ReNiP (Pnma)

ReNiP was modelled from MnNiP (Pnma) by replacing Mn by Re.

PBE: plane-wave DFT (VASP), gave the structure
PET-OMat-S: machine-learned potential, relaxed for itself
r2SCAN: meta-GGA DFT (VASP), at the PBE geometry

Computing times, on virtual CPUs of a shared server
Method | k-points | One run
PBE (VASP) | 5×9×5 | 3.7 min on 2 CPUs
r2SCAN (VASP) | 5×9×5 | 6.2 min on 4 CPUs
PET-OMat-S | n/a | under 1 s on 1 CPU
One run is the wall time to compute the 12-atom cell from scratch, at fixed geometry with those k-points, plus any analysis of its bands, orbitals and charges, which differs between methods.

The density of states is a broadened average over interpolated bands, and can be 20% or more from the value at the Fermi level itself. The properties listed below are for a state with no moment on Ni. The formation energy's elemental references include orthorhombic P.

The crystal is orthorhombic (Pnma). Its primitive cell in extended XYZ format, in Å:
12
Lattice="5.5631 0 0 0 3.8006 0 0 0 6.928" pbc="T T T"
P 4.152 0.95 4.306
P 1.37 0.95 6.086
P 1.411 2.85 2.622
P 4.193 2.85 0.842
Re 0.116 0.95 1.178
Re 2.897 0.95 2.286
Re 5.447 2.85 5.75
Re 2.666 2.85 4.642
Ni 0.753 0.95 3.951
Ni 3.535 0.95 6.442
Ni 4.81 2.85 2.977
Ni 2.029 2.85 0.487

Method | Formation energy (eV/atom) | Volume per atom (Å³) | Bulk modulus (GPa) | Density of states within 0.4 eV of E_F (states/eV per atom)
PBE | −0.261 | 12.21 | n/a | 0.59
PET-OMat-S | −0.263 | 12.11 | 253 | n/a
r2SCAN | n/a | n/a | n/a | 0.54

It has no band gap in PBE, and the states at the Fermi level are mainly Re d and Ni d.

At 0 K, PET-OMat-S finds no imaginary vibration in a supercell of 24 atoms.